Crystal record: WSnTe4 (Imma)

The starting structure is that of SnS2 (Fd-3m), with S replaced by Te and half of the Sn replaced by W in one ordered arrangement.

Method
We optimised the atoms and lattice with plane-wave r2SCAN in VASP, keeping the symmetry. For comparison we relaxed it with PBEsol (VASP).

Computing times, on virtual CPUs of a shared Intel Xeon server
Method | k-points | One run
r2SCAN (VASP) | 6×6×6 | not given
r2SCAN (GPAW) | 6×6×6 | 9.9 min on 8 CPUs
PBEsol (VASP) | 6×6×6 | not given
r2SCAN+rVV10 (VASP) | 6×6×6 | not given
One run is the wall time to compute the 12-atom cell from scratch, at fixed geometry with those k-points, plus any analysis of its bands, orbitals and charges, which differs between methods.

The density of states is a broadened average over interpolated bands, and can be 20% or more from the value at the Fermi level itself.

Properties
Property | Method and value
Formation energy (eV/atom) | r2SCAN gives −0.021, PBEsol gives 0.015
Volume per atom (Å³) | r2SCAN gives 32.62, PBEsol gives 31.01
Bulk modulus (GPa) | PBEsol gives 22
Density of states within 0.4 eV of E_F (states/eV per atom) | r2SCAN gives 0.48, PBEsol gives 0.54
Shear modulus (GPa) | PBEsol gives 14
Debye temperature from elasticity (K) | PBEsol gives 147

It has no band gap in r2SCAN, and the states at the Fermi level are mainly W d and Te p. The machine-learned potential PET-OMat-S has no result, as it relaxes the parent to another structure.

Structure
The crystal is orthorhombic (Imma). Its primitive cell in extended XYZ format, in Å:
12
Lattice="-3.6945 4.4041 6.0145 3.6945 -4.4041 6.0145 3.6945 4.4041 -6.0145" pbc="T T T"
Sn 0 0 6.014
Sn 3.695 0 0
Te 1.65 2.202 -0.307
Te 0 4.562 3.038
Te 2.044 -2.202 5.708
Te 3.695 4.247 -2.976
Te 2.044 2.202 6.321
Te 3.695 -0.158 2.976
Te 1.65 6.606 0.307
Te 0 0.158 8.991
W 1.847 -2.202 3.007
W 1.847 2.202 -3.007